Relaxed structures: C18H12ClN3O3

In C18H12ClN3O3, every Cl atom was replaced by Br or I. Each began in the structure of C18H12ClN3O3, and the atoms and the lattice relaxed within its symmetry.

C18H12ClN3O3 (P-1), relaxed in vdW-DF2 (VASP):
{"group": "P-1", "cell": {"a": 5.772, "b": 7.556, "c": 18.152, "alpha": 101.21, "beta": 95.36, "gamma": 94.58}, "sites": [["C", "2i", 0.0047, 0.7529, 0.4314], ["C", "2i", 0.007, 0.751, 0.1529], ["C", "2i", 0.0107, 0.2531, 0.2932], ["C", "2i", 0.048, 0.7708, 0.6321], ["C", "2i", 0.083, 0.2873, 0.4378], ["C", "2i", 0.0943, 0.7838, 0.8427], ["C", "2i", 0.0974, 0.2861, 0.7254], ["C", "2i", 0.1228, 0.7979, 0.3102], ["C", "2i", 0.1282, 0.2958, 0.1514], ["C", "2i", 0.1519, 0.8049, 0.7715], ["C", "2i", 0.1567, 0.3085, 0.8031], ["C", "2i", 0.1693, 0.8166, 0.3905], ["C", "2i", 0.2234, 0.3372, 0.605], ["C", "2i", 0.2291, 0.833, 0.1871], ["C", "2i", 0.2336, 0.3334, 0.2853], ["C", "2i", 0.2864, 0.8584, 0.2652], ["C", "2i", 0.2925, 0.3551, 0.2146], ["C", "2i", 0.3604, 0.853, 0.0649], ["Cl", "2i", 0.2068, 0.3254, 0.0617], ["H", "2i", 0.0394, 0.2666, 0.9073], ["H", "2i", 0.2171, 0.9246, 0.0451], ["H", "2i", 0.2214, 0.8276, 0.8921], ["H", "2i", 0.2521, 0.362, 0.4549], ["H", "2i", 0.3214, 0.7069, 0.0434], ["H", "2i", 0.3231, 0.8679, 0.767], ["H", "2i", 0.3283, 0.37, 0.8286], ["H", "2i", 0.3365, 0.882, 0.4191], ["H", "2i", 0.3629, 0.38, 0.3339], ["H", "2i", 0.455, 0.9254, 0.2916], ["H", "2i", 0.4638, 0.4166, 0.2092], ["H", "2i", 0.477, 0.0995, 0.9541], ["N", "2i", 0.0503, 0.7725, 0.5114], ["N", "2i", 0.2543, 0.8637, 0.6214], ["N", "2i", 0.2592, 0.8669, 0.5496], ["O", "2i", 0.263, 0.3508, 0.6834], ["O", "2i", 0.382, 0.4026, 0.5748], ["O", "2i", 0.402, 0.8943, 0.147]]}

C18H12ClN3O3 (P-1), relaxed in r2SCAN+D3(BJ)-ATM (our DFT code):
{"group": "P-1", "cell": {"a": 5.716, "b": 7.395, "c": 18.032, "alpha": 101.41, "beta": 94.76, "gamma": 94.06}, "sites": [["C", "2i", 0.0085, 0.7554, 0.4309], ["C", "2i", 0.0106, 0.7535, 0.1537], ["C", "2i", 0.0115, 0.2535, 0.2954], ["C", "2i", 0.0465, 0.7718, 0.6301], ["C", "2i", 0.0834, 0.2868, 0.4395], ["C", "2i", 0.0929, 0.2837, 0.7243], ["C", "2i", 0.0953, 0.783, 0.8398], ["C", "2i", 0.1265, 0.2971, 0.1533], ["C", "2i", 0.1271, 0.8008, 0.3102], ["C", "2i", 0.1517, 0.8043, 0.7685], ["C", "2i", 0.1524, 0.3059, 0.8016], ["C", "2i", 0.1737, 0.8199, 0.3902], ["C", "2i", 0.218, 0.3356, 0.6053], ["C", "2i", 0.2326, 0.8359, 0.1868], ["C", "2i", 0.2334, 0.3348, 0.2866], ["C", "2i", 0.2902, 0.8613, 0.2646], ["C", "2i", 0.2914, 0.3566, 0.2157], ["C", "2i", 0.3561, 0.855, 0.0658], ["Cl", "2i", 0.2014, 0.3266, 0.0641], ["H", "2i", 0.0361, 0.2645, 0.9068], ["H", "2i", 0.2109, 0.9286, 0.0467], ["H", "2i", 0.223, 0.8269, 0.889], ["H", "2i", 0.2524, 0.3629, 0.4574], ["H", "2i", 0.3156, 0.7062, 0.0442], ["H", "2i", 0.3236, 0.8677, 0.7629], ["H", "2i", 0.3251, 0.3677, 0.8265], ["H", "2i", 0.3411, 0.8862, 0.4188], ["H", "2i", 0.3633, 0.3822, 0.3351], ["H", "2i", 0.4595, 0.9292, 0.2908], ["H", "2i", 0.4634, 0.4184, 0.2095], ["H", "2i", 0.4826, 0.099, 0.9556], ["N", "2i", 0.0513, 0.7749, 0.5104], ["N", "2i", 0.2507, 0.8661, 0.619], ["N", "2i", 0.2551, 0.869, 0.5476], ["O", "2i", 0.2556, 0.3481, 0.6822], ["O", "2i", 0.3748, 0.4014, 0.5748], ["O", "2i", 0.4018, 0.8963, 0.1462]]}

C18H12BrN3O3 (P-1), relaxed in rVV10 (our DFT code):
{"group": "P-1", "cell": {"a": 5.634, "b": 7.454, "c": 18.113, "alpha": 98.42, "beta": 96.86, "gamma": 93.04}, "sites": [["Br", "2i", 0.2342, 0.3499, 0.0575], ["C", "2i", 0.0097, 0.7594, 0.4331], ["C", "2i", 0.0122, 0.7671, 0.1557], ["C", "2i", 0.0132, 0.2638, 0.2939], ["C", "2i", 0.049, 0.7651, 0.6325], ["C", "2i", 0.0835, 0.2871, 0.4378], ["C", "2i", 0.084, 0.7698, 0.8424], ["C", "2i", 0.0925, 0.2756, 0.723], ["C", "2i", 0.1282, 0.8119, 0.3129], ["C", "2i", 0.1407, 0.3136, 0.154], ["C", "2i", 0.1466, 0.7947, 0.772], ["C", "2i", 0.1517, 0.2968, 0.8007], ["C", "2i", 0.1751, 0.8285, 0.3931], ["C", "2i", 0.2181, 0.3333, 0.6042], ["C", "2i", 0.2345, 0.8532, 0.1904], ["C", "2i", 0.2377, 0.3494, 0.2882], ["C", "2i", 0.2917, 0.8774, 0.2684], ["C", "2i", 0.3021, 0.3743, 0.2183], ["C", "2i", 0.3646, 0.8761, 0.0704], ["H", "2i", 0.0339, 0.2499, 0.9051], ["H", "2i", 0.21, 0.8142, 0.8931], ["H", "2i", 0.2138, 0.9472, 0.0467], ["H", "2i", 0.2573, 0.3585, 0.4563], ["H", "2i", 0.3203, 0.862, 0.7691], ["H", "2i", 0.3246, 0.362, 0.827], ["H", "2i", 0.3298, 0.7288, 0.0519], ["H", "2i", 0.3435, 0.8962, 0.4225], ["H", "2i", 0.3652, 0.3979, 0.3382], ["H", "2i", 0.4608, 0.9488, 0.2956], ["H", "2i", 0.4699, 0.0768, 0.9491], ["H", "2i", 0.4765, 0.4393, 0.2149], ["N", "2i", 0.0546, 0.7744, 0.5127], ["N", "2i", 0.259, 0.8562, 0.6227], ["N", "2i", 0.2652, 0.8632, 0.5511], ["O", "2i", 0.257, 0.3442, 0.6818], ["O", "2i", 0.3771, 0.4018, 0.5744], ["O", "2i", 0.4052, 0.919, 0.1509]]}

C18H12BrN3O3 (P-1), relaxed in r2SCAN+D3(BJ) (our DFT code):
{"group": "P-1", "cell": {"a": 5.623, "b": 7.475, "c": 18.1, "alpha": 98.53, "beta": 96.2, "gamma": 92.99}, "sites": [["Br", "2i", 0.2291, 0.3491, 0.0606], ["C", "2i", 0.0106, 0.7596, 0.4326], ["C", "2i", 0.0147, 0.2643, 0.2961], ["C", "2i", 0.0154, 0.7691, 0.1573], ["C", "2i", 0.0463, 0.7648, 0.6303], ["C", "2i", 0.0834, 0.7696, 0.839], ["C", "2i", 0.0846, 0.2876, 0.4392], ["C", "2i", 0.0894, 0.2741, 0.7219], ["C", "2i", 0.1296, 0.8125, 0.3131], ["C", "2i", 0.1393, 0.3137, 0.1564], ["C", "2i", 0.1445, 0.7942, 0.7687], ["C", "2i", 0.1476, 0.2947, 0.799], ["C", "2i", 0.1754, 0.8286, 0.3928], ["C", "2i", 0.2153, 0.3322, 0.6043], ["C", "2i", 0.236, 0.8546, 0.1912], ["C", "2i", 0.2371, 0.3496, 0.2895], ["C", "2i", 0.2924, 0.8779, 0.2686], ["C", "2i", 0.3001, 0.3744, 0.2197], ["C", "2i", 0.365, 0.8774, 0.0722], ["H", "2i", 0.03, 0.2477, 0.9029], ["H", "2i", 0.2083, 0.8141, 0.8889], ["H", "2i", 0.2136, 0.9458, 0.0488], ["H", "2i", 0.2563, 0.3592, 0.4573], ["H", "2i", 0.3165, 0.8611, 0.7649], ["H", "2i", 0.319, 0.3595, 0.8246], ["H", "2i", 0.3335, 0.7313, 0.0541], ["H", "2i", 0.3421, 0.8958, 0.4217], ["H", "2i", 0.3639, 0.3977, 0.3387], ["H", "2i", 0.4602, 0.9481, 0.2952], ["H", "2i", 0.4718, 0.0746, 0.9479], ["H", "2i", 0.473, 0.4391, 0.2155], ["N", "2i", 0.0531, 0.7743, 0.5116], ["N", "2i", 0.2539, 0.8558, 0.6199], ["N", "2i", 0.2597, 0.8625, 0.549], ["O", "2i", 0.2517, 0.3423, 0.6807], ["O", "2i", 0.3726, 0.4003, 0.5745], ["O", "2i", 0.4041, 0.9205, 0.1516]]}

C18H12IN3O3 (P-1), relaxed in rVV10 (our DFT code):
{"group": "P-1", "cell": {"a": 5.503, "b": 7.717, "c": 18.451, "alpha": 99.68, "beta": 94.76, "gamma": 92.8}, "sites": [["C", "2i", 0.0104, 0.763, 0.4346], ["C", "2i", 0.0106, 0.7867, 0.1636], ["C", "2i", 0.0146, 0.2757, 0.299], ["C", "2i", 0.0496, 0.7573, 0.629], ["C", "2i", 0.0771, 0.7538, 0.8343], ["C", "2i", 0.0832, 0.2914, 0.4392], ["C", "2i", 0.0939, 0.2633, 0.7175], ["C", "2i", 0.1285, 0.8229, 0.3168], ["C", "2i", 0.1432, 0.7818, 0.7654], ["C", "2i", 0.1494, 0.3322, 0.1617], ["C", "2i", 0.1542, 0.2802, 0.7932], ["C", "2i", 0.1761, 0.8353, 0.395], ["C", "2i", 0.219, 0.3285, 0.601], ["C", "2i", 0.2347, 0.8717, 0.1965], ["C", "2i", 0.2401, 0.3643, 0.2932], ["C", "2i", 0.2929, 0.8914, 0.2726], ["C", "2i", 0.308, 0.3923, 0.2248], ["C", "2i", 0.3617, 0.9066, 0.0783], ["H", "2i", 0.0371, 0.2269, 0.8956], ["H", "2i", 0.2024, 0.7981, 0.8835], ["H", "2i", 0.2025, 0.9738, 0.0593], ["H", "2i", 0.258, 0.3625, 0.4569], ["H", "2i", 0.3181, 0.8508, 0.7625], ["H", "2i", 0.3288, 0.3442, 0.8182], ["H", "2i", 0.3337, 0.7644, 0.0571], ["H", "2i", 0.3452, 0.9029, 0.4231], ["H", "2i", 0.3661, 0.4122, 0.3421], ["H", "2i", 0.4629, 0.962, 0.2986], ["H", "2i", 0.4738, 0.0408, 0.9421], ["H", "2i", 0.4842, 0.459, 0.2219], ["I", "2i", 0.2594, 0.3755, 0.0576], ["N", "2i", 0.0559, 0.7734, 0.5121], ["N", "2i", 0.261, 0.8498, 0.6191], ["N", "2i", 0.2677, 0.8608, 0.5492], ["O", "2i", 0.2594, 0.3344, 0.6766], ["O", "2i", 0.3784, 0.3998, 0.5714], ["O", "2i", 0.4061, 0.9407, 0.1573]]}

C18H12IN3O3 (P-1), relaxed in r2SCAN+D3(BJ) (our DFT code):
{"group": "P-1", "cell": {"a": 5.501, "b": 7.722, "c": 18.646, "alpha": 101.87, "beta": 92.16, "gamma": 94.02}, "sites": [["C", "2i", 0.0052, 0.7871, 0.1682], ["C", "2i", 0.0074, 0.7599, 0.4337], ["C", "2i", 0.0115, 0.2729, 0.3038], ["C", "2i", 0.0471, 0.7588, 0.6244], ["C", "2i", 0.0846, 0.2954, 0.4418], ["C", "2i", 0.0977, 0.756, 0.8254], ["C", "2i", 0.0985, 0.2641, 0.7143], ["C", "2i", 0.1266, 0.8181, 0.3172], ["C", "2i", 0.1292, 0.3257, 0.1659], ["C", "2i", 0.155, 0.782, 0.7563], ["C", "2i", 0.1605, 0.2781, 0.7879], ["C", "2i", 0.1752, 0.8297, 0.3936], ["C", "2i", 0.2237, 0.3294, 0.5998], ["C", "2i", 0.2326, 0.8675, 0.1983], ["C", "2i", 0.2377, 0.3565, 0.2937], ["C", "2i", 0.2923, 0.8845, 0.2725], ["C", "2i", 0.2969, 0.3829, 0.225], ["C", "2i", 0.3551, 0.9029, 0.0812], ["H", "2i", 0.0444, 0.2242, 0.8893], ["H", "2i", 0.195, 0.968, 0.0674], ["H", "2i", 0.2299, 0.7984, 0.8712], ["H", "2i", 0.2555, 0.3722, 0.458], ["H", "2i", 0.3281, 0.761, 0.0574], ["H", "2i", 0.3308, 0.8464, 0.7497], ["H", "2i", 0.3375, 0.3379, 0.8107], ["H", "2i", 0.3455, 0.8953, 0.42], ["H", "2i", 0.3703, 0.4017, 0.3393], ["H", "2i", 0.465, 0.9506, 0.2967], ["H", "2i", 0.4738, 0.4454, 0.2182], ["H", "2i", 0.4851, 0.0403, 0.9407], ["I", "2i", 0.2219, 0.3671, 0.0619], ["N", "2i", 0.0513, 0.7722, 0.5096], ["N", "2i", 0.2535, 0.8563, 0.6128], ["N", "2i", 0.2577, 0.8652, 0.5443], ["O", "2i", 0.2639, 0.3332, 0.6729], ["O", "2i", 0.3825, 0.4001, 0.5698], ["O", "2i", 0.4041, 0.9337, 0.1582]]}

C18H12IN3O3 (P-1), relaxed in vdW-DF2 (VASP):
{"group": "P-1", "cell": {"a": 5.58, "b": 7.969, "c": 18.704, "alpha": 100.69, "beta": 94.07, "gamma": 93.42}, "sites": [["C", "2i", 0.0067, 0.7871, 0.1674], ["C", "2i", 0.0069, 0.7597, 0.4352], ["C", "2i", 0.0131, 0.2752, 0.3004], ["C", "2i", 0.0489, 0.7565, 0.628], ["C", "2i", 0.081, 0.7545, 0.831], ["C", "2i", 0.0819, 0.2936, 0.4392], ["C", "2i", 0.0966, 0.2644, 0.7156], ["C", "2i", 0.1237, 0.8189, 0.3186], ["C", "2i", 0.1426, 0.3296, 0.1642], ["C", "2i", 0.1447, 0.7815, 0.7627], ["C", "2i", 0.1567, 0.2794, 0.7901], ["C", "2i", 0.1707, 0.83, 0.3958], ["C", "2i", 0.2213, 0.3294, 0.5997], ["C", "2i", 0.2292, 0.869, 0.2001], ["C", "2i", 0.2361, 0.3616, 0.2939], ["C", "2i", 0.2871, 0.8865, 0.2751], ["C", "2i", 0.3013, 0.3888, 0.2261], ["C", "2i", 0.3612, 0.9053, 0.0822], ["H", "2i", 0.0409, 0.2243, 0.8905], ["H", "2i", 0.2043, 0.9678, 0.0643], ["H", "2i", 0.2054, 0.7982, 0.879], ["H", "2i", 0.2522, 0.3653, 0.4558], ["H", "2i", 0.3165, 0.8485, 0.7594], ["H", "2i", 0.3289, 0.3408, 0.8146], ["H", "2i", 0.3375, 0.8952, 0.4232], ["H", "2i", 0.3377, 0.7678, 0.0602], ["H", "2i", 0.3615, 0.4079, 0.3414], ["H", "2i", 0.4553, 0.9536, 0.3004], ["H", "2i", 0.4742, 0.4539, 0.2226], ["H", "2i", 0.4768, 0.0397, 0.9365], ["I", "2i", 0.249, 0.3707, 0.0595], ["N", "2i", 0.0529, 0.7708, 0.5121], ["N", "2i", 0.2568, 0.8496, 0.618], ["N", "2i", 0.2629, 0.86, 0.5489], ["O", "2i", 0.2621, 0.3348, 0.675], ["O", "2i", 0.3798, 0.3993, 0.5706], ["O", "2i", 0.4013, 0.9381, 0.1614]]}

C18H12IN3O3 (P-1), relaxed in r2SCAN+D3(BJ)-ATM (our DFT code):
{"group": "P-1", "cell": {"a": 5.543, "b": 7.757, "c": 18.642, "alpha": 78.21, "beta": 86.36, "gamma": 85.54}, "sites": [["C", "2i", 0.0053, 0.379, 0.8311], ["C", "2i", 0.0065, 0.6736, 0.5663], ["C", "2i", 0.0111, 0.0299, 0.6957], ["C", "2i", 0.0465, 0.8661, 0.376], ["C", "2i", 0.0844, 0.1455, 0.558], ["C", "2i", 0.0987, 0.4519, 0.2861], ["C", "2i", 0.0989, 0.071, 0.1755], ["C", "2i", 0.1261, 0.4989, 0.6826], ["C", "2i", 0.127, 0.8387, 0.8335], ["C", "2i", 0.1554, 0.9758, 0.2445], ["C", "2i", 0.1605, 0.5125, 0.2128], ["C", "2i", 0.1742, 0.5644, 0.6064], ["C", "2i", 0.2241, 0.2716, 0.4005], ["C", "2i", 0.2326, 0.3305, 0.8013], ["C", "2i", 0.2362, 0.9361, 0.7062], ["C", "2i", 0.2919, 0.3885, 0.7273], ["C", "2i", 0.2946, 0.8407, 0.7749], ["C", "2i", 0.3546, 0.1766, 0.9183], ["H", "2i", 0.0442, 0.6681, 0.1116], ["H", "2i", 0.1976, 0.0968, 0.9309], ["H", "2i", 0.2309, 0.0747, 0.13], ["H", "2i", 0.2539, 0.0841, 0.5418], ["H", "2i", 0.3238, 0.2928, 0.9431], ["H", "2i", 0.3305, 0.905, 0.2515], ["H", "2i", 0.3373, 0.4769, 0.1903], ["H", "2i", 0.3443, 0.5261, 0.5803], ["H", "2i", 0.3686, 0.9367, 0.6608], ["H", "2i", 0.4647, 0.3478, 0.7033], ["H", "2i", 0.4706, 0.7713, 0.7819], ["H", "2i", 0.4855, 0.9014, 0.0598], ["I", "2i", 0.2183, 0.6931, 0.9377], ["N", "2i", 0.0501, 0.7372, 0.4905], ["N", "2i", 0.2511, 0.7559, 0.3876], ["N", "2i", 0.2547, 0.6779, 0.4559], ["O", "2i", 0.2641, 0.3418, 0.3275], ["O", "2i", 0.3826, 0.1712, 0.4305], ["O", "2i", 0.4045, 0.2253, 0.8414]]}
